Relaxed structures from a DFT study of B on Mo's site in MoS2 (P63/mmc)

They can include metastable forms and reference structures, such as a clean host or a free molecule. Learned potentials proposed many of the starting structures, and made any amorphous part.

A periodic cell (BMo17S36, charge -1), relaxed in r2SCAN+rVV10:
54
Lattice="9.5196 0 0 4.7598 8.2442 0 0 0 12.4361" pbc="T T T"
S 3.114 3.636 1.448
S 1.648 0.822 1.466
S 4.883 0.932 1.525
S 6.333 3.643 1.498
S 9.464 3.767 1.471
S 4.729 6.412 1.497
S 7.936 6.417 1.472
S 11.176 6.51 1.523
S 8.593 1.302 2.216
Mo 3.162 1.761 2.97
Mo 4.7 4.545 3.028
Mo 7.856 4.609 3.033
Mo 11.036 4.603 2.971
Mo 6.327 7.248 3.031
Mo 9.527 7.333 3.039
Mo 6.375 1.89 3.137
Mo 12.754 7.323 3.135
B 9.32 1.721 3.96
S 1.458 0.898 4.511
S 3.07 3.608 4.51
S 9.44 3.566 4.519
S 4.726 0.917 4.599
S 6.287 3.715 4.617
S 4.769 6.338 4.618
S 7.93 6.416 4.595
S 11.088 6.381 4.598
S 7.878 0.879 4.872
S 3.176 1.835 7.769
S 6.345 1.839 7.767
S 9.527 1.837 7.766
S 4.759 4.58 7.771
S 7.937 4.584 7.769
S 11.11 4.58 7.77
S 6.352 7.329 7.77
S 9.522 7.33 7.769
S 12.699 7.324 7.768
Mo 1.595 0.921 9.323
Mo 4.767 0.923 9.323
Mo 7.942 0.923 9.312
Mo 3.179 3.668 9.328
Mo 6.354 3.671 9.324
Mo 9.526 3.67 9.324
Mo 4.769 6.418 9.325
Mo 7.941 6.418 9.326
Mo 11.114 6.418 9.323
S 3.176 1.828 10.882
S 6.354 1.832 10.873
S 9.519 1.831 10.874
S 4.763 4.582 10.878
S 7.938 4.58 10.879
S 11.105 4.584 10.88
S 6.35 7.333 10.88
S 9.527 7.332 10.879
S 12.696 7.335 10.873

A periodic cell (BMo17S36, charge -1, atomic moments summing to 1.7 μB), relaxed in r2SCAN+rVV10:
54
Lattice="9.5196 0 0 4.7598 8.2442 0 0 0 12.4361" pbc="T T T"
S 9.486 3.769 1.449
S 1.654 0.84 1.45
S 4.85 0.926 1.524
S 6.349 3.629 1.509
S 3.151 3.656 1.47
S 4.725 6.432 1.51
S 7.967 6.434 1.475
S 11.155 6.491 1.523
S 8.503 1.248 2.169
Mo 3.17 1.806 2.994
Mo 4.736 4.566 3.04
Mo 7.901 4.612 3.01
Mo 11.078 4.59 2.993
Mo 6.355 7.283 3.009
Mo 9.527 7.334 3.059
Mo 6.33 1.859 3.158
Mo 12.703 7.299 3.158
B 9.261 1.682 3.915
S 1.43 0.923 4.484
S 9.45 3.525 4.486
S 3.121 3.638 4.545
S 4.697 0.916 4.63
S 6.326 3.712 4.616
S 4.788 6.372 4.615
S 7.929 6.414 4.591
S 11.07 6.357 4.63
S 7.838 0.858 4.875
S 3.176 1.835 7.768
S 6.346 1.839 7.767
S 9.527 1.837 7.766
S 4.763 4.582 7.769
S 7.939 4.584 7.769
S 11.11 4.58 7.768
S 6.352 7.331 7.769
S 9.522 7.331 7.768
S 12.7 7.325 7.768
Mo 1.595 0.923 9.324
Mo 4.767 0.923 9.322
Mo 7.943 0.923 9.313
Mo 3.181 3.669 9.324
Mo 6.356 3.672 9.323
Mo 9.528 3.671 9.324
Mo 4.771 6.418 9.324
Mo 7.942 6.419 9.325
Mo 11.115 6.418 9.321
S 3.177 1.832 10.88
S 6.354 1.833 10.873
S 9.521 1.832 10.875
S 4.765 4.582 10.878
S 7.938 4.581 10.879
S 11.109 4.584 10.879
S 6.351 7.333 10.88
S 9.527 7.332 10.876
S 12.697 7.335 10.872

A periodic cell (BMo17S36, charge +1), relaxed in r2SCAN+rVV10:
54
Lattice="9.5196 0 0 4.7598 8.2442 0 0 0 12.4361" pbc="T T T"
S 1.641 0.828 1.444
S 3.151 3.651 1.437
S 9.476 3.776 1.447
S 4.861 0.933 1.524
S 6.354 3.627 1.487
S 4.731 6.435 1.481
S 7.957 6.428 1.452
S 11.165 6.498 1.511
S 8.554 1.272 2.215
Mo 3.151 1.795 2.961
Mo 4.731 4.563 3.014
Mo 7.899 4.606 2.999
Mo 11.062 4.586 2.957
Mo 6.347 7.281 2.99
Mo 9.532 7.336 3.041
Mo 6.343 1.88 3.144
Mo 12.725 7.302 3.123
B 9.285 1.69 3.97
S 1.45 0.898 4.51
S 3.1 3.628 4.504
S 9.445 3.555 4.505
S 4.692 0.92 4.598
S 6.303 3.707 4.609
S 4.767 6.359 4.602
S 7.932 6.416 4.574
S 11.077 6.355 4.6
S 7.832 0.853 4.875
S 3.179 1.835 7.783
S 6.347 1.838 7.786
S 9.523 1.836 7.78
S 4.763 4.58 7.786
S 7.937 4.584 7.783
S 11.11 4.578 7.781
S 6.351 7.326 7.783
S 9.52 7.329 7.784
S 12.702 7.325 7.784
Mo 1.595 0.922 9.332
Mo 4.768 0.924 9.335
Mo 7.943 0.924 9.328
Mo 3.181 3.67 9.338
Mo 6.357 3.672 9.337
Mo 9.527 3.672 9.334
Mo 4.771 6.419 9.34
Mo 7.941 6.419 9.339
Mo 11.115 6.418 9.332
S 3.173 1.83 10.885
S 6.353 1.834 10.883
S 9.522 1.834 10.879
S 4.762 4.583 10.885
S 7.939 4.582 10.887
S 11.107 4.585 10.883
S 6.351 7.338 10.887
S 9.525 7.33 10.882
S 12.693 7.333 10.879

A periodic cell (BMo17S36, atomic moments summing to 0.9 μB), relaxed in r2SCAN+rVV10:
54
Lattice="9.5196 0 0 4.7598 8.2442 0 0 0 12.4361" pbc="T T T"
S 3.133 3.646 1.444
S 1.644 0.829 1.462
S 4.871 0.931 1.527
S 6.345 3.636 1.497
S 9.471 3.767 1.462
S 4.73 6.425 1.495
S 7.946 6.423 1.464
S 11.169 6.503 1.522
S 8.577 1.292 2.219
Mo 3.156 1.779 2.967
Mo 4.715 4.554 3.025
Mo 7.88 4.609 3.019
Mo 11.049 4.591 2.967
Mo 6.341 7.267 3.017
Mo 9.529 7.334 3.043
Mo 6.358 1.88 3.141
Mo 12.735 7.313 3.137
B 9.302 1.706 3.969
S 1.453 0.901 4.516
S 3.085 3.617 4.511
S 9.442 3.558 4.517
S 4.708 0.917 4.601
S 6.297 3.708 4.616
S 4.768 6.35 4.614
S 7.932 6.416 4.59
S 11.079 6.366 4.602
S 7.854 0.866 4.877
S 3.177 1.835 7.772
S 6.345 1.839 7.771
S 9.526 1.836 7.768
S 4.76 4.58 7.775
S 7.937 4.584 7.772
S 11.111 4.58 7.772
S 6.351 7.328 7.773
S 9.522 7.33 7.772
S 12.7 7.324 7.772
Mo 1.595 0.922 9.324
Mo 4.768 0.923 9.325
Mo 7.942 0.923 9.316
Mo 3.179 3.669 9.33
Mo 6.356 3.672 9.326
Mo 9.527 3.671 9.324
Mo 4.77 6.418 9.328
Mo 7.942 6.418 9.328
Mo 11.114 6.418 9.324
S 3.175 1.829 10.88
S 6.354 1.833 10.874
S 9.52 1.832 10.873
S 4.763 4.582 10.878
S 7.939 4.581 10.878
S 11.105 4.584 10.879
S 6.351 7.335 10.879
S 9.526 7.332 10.877
S 12.695 7.335 10.873

A periodic cell (BMo17S36, atomic moments summing to 2.6 μB), relaxed in r2SCAN+rVV10:
54
Lattice="9.5196 0 0 4.7598 8.2442 0 0 0 12.4361" pbc="T T T"
S 1.683 0.841 1.441
S 9.502 3.796 1.438
S 4.863 0.918 1.52
S 3.143 3.648 1.473
S 6.353 3.622 1.527
S 4.723 6.435 1.529
S 7.975 6.44 1.47
S 11.158 6.505 1.52
S 8.466 1.224 2.146
Mo 3.187 1.791 2.997
Mo 7.908 4.63 3.006
Mo 11.077 4.61 2.996
Mo 6.373 7.279 3.007
Mo 4.731 4.561 3.054
Mo 9.535 7.338 3.068
Mo 6.315 1.833 3.18
Mo 12.677 7.299 3.179
B 9.241 1.673 3.914
S 1.425 0.928 4.49
S 9.451 3.523 4.493
S 3.104 3.626 4.55
S 6.333 3.706 4.621
S 4.787 6.376 4.621
S 7.929 6.413 4.606
S 4.687 0.904 4.659
S 11.058 6.353 4.657
S 7.837 0.858 4.894
S 3.175 1.834 7.775
S 6.344 1.839 7.779
S 9.527 1.837 7.777
S 4.762 4.582 7.775
S 7.938 4.583 7.775
S 11.109 4.58 7.775
S 6.351 7.331 7.775
S 9.523 7.331 7.775
S 12.699 7.323 7.779
Mo 1.594 0.922 9.332
Mo 4.766 0.923 9.33
Mo 7.941 0.923 9.322
Mo 3.18 3.67 9.33
Mo 6.354 3.672 9.33
Mo 9.526 3.671 9.332
Mo 4.769 6.417 9.331
Mo 7.94 6.418 9.33
Mo 11.113 6.417 9.329
S 3.177 1.834 10.884
S 6.355 1.833 10.881
S 9.52 1.833 10.884
S 4.765 4.583 10.884
S 7.935 4.583 10.883
S 11.11 4.584 10.883
S 6.35 7.33 10.884
S 9.525 7.331 10.882
S 12.697 7.336 10.881

A periodic cell (BMo17S36, charge -3), relaxed in r2SCAN+rVV10:
54
Lattice="9.5196 0 0 4.7598 8.2442 0 0 0 12.4361" pbc="T T T"
S 1.676 0.843 1.419
S 9.5 3.787 1.416
S 4.849 0.922 1.502
S 3.142 3.647 1.479
S 6.337 3.629 1.512
S 4.72 6.423 1.516
S 7.97 6.44 1.48
S 11.15 6.498 1.506
S 8.459 1.22 2.114
Mo 3.195 1.798 2.997
Mo 4.73 4.564 3.043
Mo 7.893 4.616 3.001
Mo 11.083 4.614 2.993
Mo 6.354 7.269 3.007
Mo 9.528 7.337 3.061
Mo 6.32 1.852 3.158
Mo 12.695 7.297 3.159
B 9.244 1.672 3.851
S 1.421 0.939 4.435
S 9.461 3.509 4.435
S 3.119 3.636 4.554
S 6.334 3.721 4.606
S 4.796 6.372 4.612
S 7.926 6.408 4.589
S 11.075 6.367 4.644
S 4.706 0.915 4.652
S 7.858 0.872 4.856
S 3.175 1.834 7.773
S 6.347 1.838 7.773
S 9.529 1.838 7.775
S 4.762 4.581 7.771
S 7.944 4.586 7.779
S 11.107 4.579 7.776
S 6.35 7.334 7.774
S 9.522 7.333 7.775
S 12.701 7.327 7.77
Mo 1.595 0.922 9.337
Mo 4.765 0.925 9.331
Mo 7.945 0.921 9.322
Mo 3.183 3.668 9.33
Mo 6.355 3.673 9.329
Mo 9.528 3.669 9.341
Mo 4.77 6.415 9.331
Mo 7.938 6.424 9.336
Mo 11.116 6.416 9.328
S 3.18 1.832 10.899
S 6.356 1.834 10.884
S 9.52 1.831 10.893
S 4.769 4.581 10.896
S 7.936 4.584 10.894
S 11.109 4.585 10.895
S 6.347 7.335 10.899
S 9.528 7.333 10.893
S 12.7 7.331 10.884

A periodic cell (BMo17S36, charge -2, atomic moments summing to 0.8 μB), relaxed in r2SCAN+rVV10:
54
Lattice="9.5196 0 0 4.7598 8.2442 0 0 0 12.4361" pbc="T T T"
S 1.661 0.834 1.45
S 9.483 3.779 1.447
S 4.864 0.926 1.517
S 3.129 3.643 1.471
S 6.337 3.635 1.51
S 4.726 6.418 1.51
S 7.954 6.429 1.483
S 11.161 6.503 1.519
S 8.522 1.259 2.159
Mo 3.179 1.782 2.991
Mo 4.718 4.556 3.04
Mo 7.875 4.612 3.023
Mo 11.062 4.609 2.99
Mo 6.34 7.26 3.024
Mo 9.527 7.335 3.055
Mo 6.347 1.869 3.151
Mo 12.724 7.309 3.151
B 9.284 1.694 3.9
S 1.436 0.921 4.476
S 9.45 3.53 4.479
S 3.099 3.626 4.538
S 4.716 0.917 4.63
S 6.311 3.716 4.617
S 4.782 6.356 4.619
S 7.928 6.413 4.596
S 11.082 6.375 4.626
S 7.866 0.873 4.865
S 3.175 1.834 7.767
S 6.347 1.838 7.766
S 9.528 1.838 7.767
S 4.761 4.581 7.769
S 7.939 4.584 7.769
S 11.108 4.58 7.769
S 6.352 7.331 7.769
S 9.522 7.331 7.768
S 12.699 7.326 7.766
Mo 1.595 0.922 9.326
Mo 4.766 0.923 9.323
Mo 7.943 0.922 9.314
Mo 3.18 3.668 9.325
Mo 6.355 3.672 9.323
Mo 9.527 3.671 9.328
Mo 4.769 6.418 9.324
Mo 7.941 6.419 9.327
Mo 11.114 6.418 9.322
S 3.177 1.831 10.885
S 6.354 1.833 10.875
S 9.52 1.832 10.88
S 4.764 4.582 10.881
S 7.937 4.582 10.883
S 11.108 4.584 10.884
S 6.349 7.334 10.885
S 9.528 7.333 10.882
S 12.697 7.334 10.875

A periodic cell (BMo37S76, charge +1), relaxed in r2SCAN+rVV10:
114
Lattice="-11.1062 -8.2442 0 1.5866 -13.7404 0 -3.1732 -5.4962 12.4361" pbc="T T T"
S -6.372 -18.333 1.422
S -9.565 -18.225 1.441
S -9.462 -7.419 1.434
S -4.744 -15.562 1.5
S -7.933 -15.53 1.46
S -1.559 -15.514 1.538
S -9.533 -12.818 1.474
S -6.329 -12.84 1.491
S -3.105 -12.818 1.548
S -7.911 -10.13 1.462
S -4.755 -10.107 1.487
S -1.587 -10.126 1.509
S -11.149 -10.047 1.5
S -6.32 -7.358 1.451
S -3.186 -7.336 1.478
S -0.039 -7.288 1.469
S -4.774 -4.575 1.474
S -1.618 -4.567 1.488
S 0.642 -12.458 2.247
Mo -6.371 -20.199 2.943
Mo -7.99 -17.399 2.946
Mo -4.793 -17.422 3.014
Mo -6.352 -14.664 3.047
Mo -9.538 -14.649 3.022
Mo -11.124 -11.903 3.035
Mo -7.933 -11.935 3.035
Mo -9.494 -9.215 2.995
Mo -6.349 -9.181 3.023
Mo -3.183 -9.168 3.04
Mo -0.036 -9.116 3.01
Mo -4.777 -6.414 3.025
Mo -1.619 -6.399 3.036
Mo 0.001 -14.671 3.129
Mo -3.161 -14.649 3.083
Mo -4.761 -11.922 3.065
Mo -3.2 -3.657 3.052
Mo -1.601 -11.885 3.158
B -9.739 -20.288 3.992
S -8.054 -21.083 4.522
S -9.59 -18.425 4.522
S -6.425 -18.367 4.504
S -3.217 -18.331 4.586
S -11.126 -15.554 4.58
S -7.965 -15.612 4.565
S -4.781 -15.603 4.598
S -9.533 -12.834 4.589
S -6.361 -12.844 4.605
S -11.095 -10.103 4.604
S -7.928 -10.094 4.581
S -4.778 -10.075 4.602
S -1.608 -10.039 4.619
S -6.399 -7.332 4.557
S -3.204 -7.326 4.59
S -1.612 -4.579 4.595
S -1.611 -15.607 4.652
S -3.21 -12.827 4.662
S -0.092 -12.88 4.883
S -6.349 -20.152 7.747
S -7.935 -17.405 7.749
S -4.763 -17.404 7.745
S -1.585 -17.403 7.748
S -12.692 -14.655 7.749
S -9.519 -14.656 7.749
S -6.345 -14.656 7.749
S -7.931 -11.905 7.75
S -6.345 -9.158 7.748
S -4.76 -6.412 7.744
S -11.105 -22.907 7.763
S -9.521 -20.153 7.756
S -11.105 -17.404 7.753
S -3.172 -14.655 7.755
S -11.107 -11.906 7.751
S -4.757 -11.906 7.753
S -1.591 -11.904 7.764
S -9.521 -9.16 7.752
S -3.17 -9.16 7.754
Mo -9.519 -23.818 9.314
Mo -11.108 -21.07 9.311
Mo -7.933 -21.068 9.308
Mo -12.692 -18.318 9.314
Mo -9.52 -18.32 9.308
Mo -6.347 -18.321 9.303
Mo -3.174 -18.32 9.297
Mo -11.106 -15.572 9.306
Mo -7.932 -15.573 9.305
Mo -4.76 -15.574 9.305
Mo -1.589 -15.575 9.312
Mo -12.693 -12.825 9.307
Mo -9.518 -12.824 9.304
Mo -6.345 -12.823 9.306
Mo -3.175 -12.824 9.313
Mo -7.931 -10.074 9.307
Mo -4.76 -10.073 9.308
Mo -6.347 -7.325 9.302
Mo -3.174 -7.326 9.305
S -11.11 -22.901 10.867
S -7.931 -22.898 10.862
S -12.694 -20.153 10.866
S -9.519 -20.152 10.863
S -6.344 -20.15 10.86
S -11.103 -17.402 10.863
S -7.931 -17.404 10.861
S -4.757 -17.406 10.858
S -1.592 -17.407 10.861
S -12.692 -14.654 10.861
S -9.518 -14.655 10.857
S -6.344 -14.657 10.859
S -3.176 -14.658 10.866
S -11.106 -11.913 10.862
S -7.931 -11.905 10.858
S -4.762 -11.905 10.862
S -6.346 -9.152 10.859
S -3.175 -9.152 10.862
S -4.762 -6.405 10.857

A periodic cell (BMo37S76, charge -1), relaxed in r2SCAN+rVV10:
114
Lattice="-11.1062 -8.2442 0 1.5866 -13.7404 0 -3.1732 -5.4962 12.4361" pbc="T T T"
S -6.391 -18.343 1.437
S -9.582 -18.223 1.468
S -4.751 -15.568 1.51
S -7.946 -15.527 1.475
S -9.533 -12.816 1.503
S -6.327 -12.84 1.505
S -11.142 -10.065 1.512
S -7.921 -10.13 1.482
S -4.758 -10.109 1.506
S -1.596 -10.107 1.514
S -9.468 -7.43 1.466
S -6.32 -7.367 1.471
S -3.186 -7.332 1.503
S -0.045 -7.291 1.485
S -4.776 -4.574 1.493
S -1.62 -4.564 1.51
S -1.538 -15.509 1.564
S -3.087 -12.81 1.565
S 0.654 -12.444 2.252
Mo -6.372 -20.219 2.955
Mo -8.004 -17.392 2.957
Mo -4.802 -17.424 3.026
Mo -9.545 -14.652 3.044
Mo -9.515 -9.254 3.039
Mo -6.353 -9.186 3.045
Mo -0.081 -9.108 3.043
Mo -4.78 -6.413 3.047
Mo -6.354 -14.668 3.058
Mo -3.165 -14.652 3.086
Mo -11.128 -11.912 3.064
Mo -7.921 -11.932 3.058
Mo -4.753 -11.928 3.078
Mo -3.192 -9.166 3.061
Mo -1.612 -6.394 3.061
Mo -3.201 -3.653 3.071
Mo 0.057 -14.664 3.162
Mo -1.567 -11.85 3.165
B -9.716 -20.265 3.986
S -8.053 -21.082 4.526
S -9.593 -18.417 4.53
S -6.442 -18.375 4.51
S -3.223 -18.325 4.6
S -7.968 -15.612 4.58
S -4.782 -15.606 4.606
S -11.13 -15.549 4.617
S -9.527 -12.838 4.608
S -6.348 -12.849 4.62
S -11.082 -10.124 4.648
S -7.924 -10.104 4.617
S -4.778 -10.085 4.616
S -1.62 -10.025 4.649
S -6.398 -7.338 4.574
S -3.206 -7.323 4.607
S -1.618 -4.577 4.62
S -1.6 -15.589 4.652
S -3.187 -12.827 4.657
S -0.059 -12.859 4.889
S -11.104 -22.905 7.765
S -9.517 -20.151 7.76
S -6.346 -20.152 7.753
S -11.104 -17.404 7.754
S -7.932 -17.405 7.752
S -4.761 -17.403 7.751
S -1.583 -17.401 7.754
S -12.692 -14.655 7.754
S -9.518 -14.656 7.752
S -6.345 -14.656 7.752
S -3.171 -14.655 7.757
S -11.105 -11.907 7.757
S -7.932 -11.907 7.753
S -4.758 -11.907 7.755
S -1.589 -11.904 7.764
S -9.519 -9.159 7.756
S -6.345 -9.157 7.753
S -3.171 -9.158 7.755
S -4.758 -6.412 7.75
Mo -9.518 -23.818 9.318
Mo -11.106 -21.069 9.314
Mo -7.93 -21.068 9.314
Mo -12.692 -18.318 9.314
Mo -9.518 -18.32 9.312
Mo -6.345 -18.321 9.31
Mo -3.172 -18.319 9.304
Mo -11.105 -15.573 9.31
Mo -7.931 -15.573 9.309
Mo -4.759 -15.573 9.31
Mo -1.587 -15.573 9.316
Mo -12.692 -12.825 9.313
Mo -9.518 -12.825 9.31
Mo -6.346 -12.824 9.309
Mo -3.175 -12.824 9.315
Mo -7.931 -10.075 9.31
Mo -4.759 -10.075 9.31
Mo -6.345 -7.326 9.31
Mo -3.173 -7.327 9.31
S -11.108 -22.899 10.873
S -7.929 -22.9 10.869
S -12.692 -20.151 10.87
S -9.517 -20.151 10.869
S -6.341 -20.15 10.869
S -11.104 -17.403 10.868
S -7.929 -17.403 10.867
S -4.754 -17.405 10.866
S -1.588 -17.406 10.869
S -12.692 -14.657 10.868
S -9.517 -14.656 10.865
S -6.345 -14.656 10.865
S -3.175 -14.656 10.87
S -11.104 -11.913 10.87
S -7.932 -11.907 10.865
S -4.762 -11.905 10.867
S -6.345 -9.156 10.866
S -3.173 -9.157 10.868
S -4.758 -6.405 10.866

A periodic cell (BMo37S76, atomic moments summing to 0.9 μB), relaxed in r2SCAN+rVV10:
114
Lattice="-11.1062 -8.2442 0 1.5866 -13.7404 0 -3.1732 -5.4962 12.4361" pbc="T T T"
S -6.394 -18.347 1.423
S -9.588 -18.231 1.446
S -9.476 -7.433 1.443
S -4.766 -15.575 1.502
S -7.956 -15.539 1.464
S -1.569 -15.524 1.549
S -9.548 -12.824 1.487
S -6.346 -12.847 1.497
S -3.118 -12.829 1.549
S -11.16 -10.063 1.509
S -7.926 -10.138 1.469
S -4.769 -10.116 1.496
S -1.605 -10.126 1.51
S -6.333 -7.371 1.459
S -3.198 -7.343 1.488
S -0.055 -7.292 1.473
S -4.786 -4.587 1.483
S -1.631 -4.572 1.501
S 0.628 -12.462 2.254
Mo -6.385 -20.213 2.946
Mo -8.005 -17.409 2.948
Mo -4.814 -17.435 3.017
Mo -9.557 -14.659 3.031
Mo -6.371 -14.676 3.048
Mo -7.944 -11.939 3.045
Mo -9.514 -9.233 3.013
Mo -6.364 -9.192 3.031
Mo -3.201 -9.176 3.048
Mo -0.063 -9.121 3.016
Mo -4.791 -6.426 3.035
Mo -1.628 -6.407 3.048
Mo -3.185 -14.664 3.082
Mo -11.139 -11.917 3.05
Mo -4.774 -11.935 3.067
Mo -3.216 -3.667 3.06
Mo -0.003 -14.679 3.151
Mo -1.609 -11.895 3.155
B -9.753 -20.289 3.991
S -8.07 -21.087 4.521
S -9.606 -18.433 4.522
S -6.445 -18.379 4.504
S -3.236 -18.341 4.59
S -11.139 -15.563 4.594
S -7.983 -15.626 4.568
S -4.802 -15.618 4.598
S -6.373 -12.856 4.61
S -9.544 -12.846 4.598
S -11.099 -10.114 4.622
S -7.94 -10.105 4.595
S -4.787 -10.088 4.606
S -1.618 -10.045 4.624
S -6.414 -7.343 4.562
S -3.217 -7.336 4.598
S -1.625 -4.586 4.608
S -1.629 -15.612 4.654
S -3.22 -12.84 4.659
S -0.102 -12.884 4.886
S -9.519 -20.153 7.747
S -6.348 -20.152 7.739
S -11.105 -17.405 7.742
S -7.933 -17.406 7.739
S -4.762 -17.403 7.737
S -1.583 -17.401 7.741
S -12.691 -14.655 7.741
S -9.518 -14.656 7.739
S -6.345 -14.656 7.74
S -3.171 -14.654 7.747
S -11.105 -11.906 7.745
S -7.931 -11.906 7.74
S -4.758 -11.906 7.744
S -9.52 -9.16 7.745
S -6.345 -9.158 7.74
S -3.171 -9.159 7.743
S -4.759 -6.412 7.736
S -11.104 -22.906 7.755
S -1.59 -11.904 7.754
Mo -9.517 -23.818 9.306
Mo -11.106 -21.069 9.303
Mo -7.931 -21.068 9.3
Mo -12.692 -18.317 9.303
Mo -9.518 -18.32 9.299
Mo -6.345 -18.321 9.296
Mo -3.172 -18.319 9.289
Mo -11.105 -15.572 9.296
Mo -7.931 -15.573 9.295
Mo -4.759 -15.573 9.297
Mo -1.587 -15.573 9.305
Mo -12.692 -12.825 9.299
Mo -9.518 -12.825 9.296
Mo -6.346 -12.823 9.296
Mo -3.175 -12.823 9.304
Mo -7.931 -10.075 9.297
Mo -4.759 -10.073 9.297
Mo -6.345 -7.325 9.294
Mo -3.173 -7.326 9.296
S -4.754 -17.407 10.85
S -9.517 -14.656 10.849
S -4.759 -6.405 10.849
S -11.108 -22.9 10.86
S -7.929 -22.9 10.855
S -12.693 -20.151 10.858
S -9.517 -20.152 10.855
S -6.341 -20.15 10.853
S -11.103 -17.402 10.854
S -7.929 -17.404 10.852
S -1.59 -17.408 10.854
S -12.692 -14.657 10.852
S -6.345 -14.657 10.851
S -3.176 -14.657 10.857
S -11.104 -11.914 10.856
S -7.932 -11.907 10.85
S -4.763 -11.905 10.853
S -6.345 -9.155 10.851
S -3.174 -9.155 10.854

A periodic cell (BMo37S76, charge -3), relaxed in r2SCAN+rVV10:
114
Lattice="-11.1062 -8.2442 0 1.5866 -13.7404 0 -3.1732 -5.4962 12.4361" pbc="T T T"
S -9.559 -18.194 1.413
S -9.432 -7.421 1.412
S -6.366 -18.329 1.462
S -4.754 -15.565 1.522
S -7.939 -15.536 1.478
S -9.525 -12.801 1.51
S -6.327 -12.833 1.515
S -7.902 -10.114 1.485
S -4.745 -10.104 1.518
S -1.591 -10.127 1.53
S -11.156 -10.05 1.529
S -6.321 -7.354 1.475
S -3.171 -7.334 1.511
S -0.025 -7.276 1.486
S -4.765 -4.575 1.505
S -1.609 -4.556 1.521
S -1.562 -15.514 1.554
S -3.108 -12.829 1.556
S 0.521 -12.522 2.137
Mo -6.341 -20.167 2.976
Mo -7.944 -17.392 2.978
Mo -4.784 -17.418 3.047
Mo -9.532 -14.642 3.048
Mo -9.5 -9.23 3.015
Mo -6.34 -9.177 3.05
Mo -0.054 -9.103 3.015
Mo -6.362 -14.657 3.067
Mo -3.176 -14.658 3.103
Mo -11.118 -11.902 3.073
Mo -7.915 -11.915 3.067
Mo -4.752 -11.929 3.087
Mo -3.177 -9.164 3.072
Mo -4.767 -6.425 3.055
Mo -1.597 -6.39 3.068
Mo -3.196 -3.651 3.08
Mo -0.002 -14.679 3.176
Mo -1.607 -11.895 3.178
B -9.788 -20.306 3.863
S -8.093 -21.037 4.443
S -9.576 -18.471 4.444
S -6.399 -18.351 4.555
S -3.206 -18.336 4.609
S -11.111 -15.558 4.61
S -7.963 -15.61 4.592
S -4.791 -15.599 4.62
S -9.519 -12.826 4.615
S -6.352 -12.838 4.632
S -11.066 -10.094 4.636
S -7.925 -10.078 4.612
S -4.764 -10.079 4.624
S -1.584 -10.026 4.635
S -6.389 -7.329 4.587
S -3.188 -7.323 4.618
S -1.602 -4.57 4.627
S -1.619 -15.602 4.678
S -3.208 -12.837 4.682
S -0.069 -12.864 4.868
S -6.346 -20.152 7.747
S -7.932 -17.407 7.748
S -6.343 -9.158 7.75
S -11.105 -22.906 7.763
S -9.518 -20.153 7.755
S -11.102 -17.405 7.752
S -4.756 -17.403 7.751
S -1.581 -17.402 7.757
S -12.69 -14.654 7.754
S -9.519 -14.655 7.751
S -6.343 -14.657 7.752
S -3.169 -14.656 7.759
S -11.106 -11.908 7.756
S -7.932 -11.907 7.752
S -4.756 -11.907 7.756
S -1.588 -11.907 7.762
S -9.518 -9.158 7.751
S -3.17 -9.159 7.753
S -4.756 -6.41 7.751
Mo -9.515 -23.816 9.313
Mo -11.104 -21.07 9.313
Mo -7.929 -21.068 9.31
Mo -12.691 -18.318 9.312
Mo -9.516 -18.32 9.31
Mo -6.343 -18.32 9.307
Mo -3.168 -18.318 9.308
Mo -11.105 -15.572 9.31
Mo -7.931 -15.573 9.306
Mo -4.757 -15.572 9.311
Mo -1.585 -15.572 9.321
Mo -12.69 -12.825 9.317
Mo -9.518 -12.823 9.31
Mo -6.345 -12.824 9.309
Mo -3.173 -12.825 9.317
Mo -7.93 -10.073 9.307
Mo -4.758 -10.073 9.31
Mo -6.344 -7.325 9.307
Mo -3.17 -7.326 9.31
S -11.103 -22.901 10.876
S -7.927 -22.898 10.869
S -12.691 -20.151 10.872
S -9.515 -20.153 10.868
S -6.342 -20.15 10.866
S -11.103 -17.405 10.867
S -7.928 -17.404 10.865
S -4.755 -17.407 10.867
S -1.585 -17.406 10.876
S -12.691 -14.657 10.872
S -9.517 -14.656 10.866
S -6.346 -14.656 10.866
S -3.174 -14.658 10.876
S -11.103 -11.91 10.873
S -7.931 -11.906 10.865
S -4.762 -11.906 10.868
S -6.345 -9.155 10.865
S -3.171 -9.158 10.868
S -4.758 -6.407 10.867
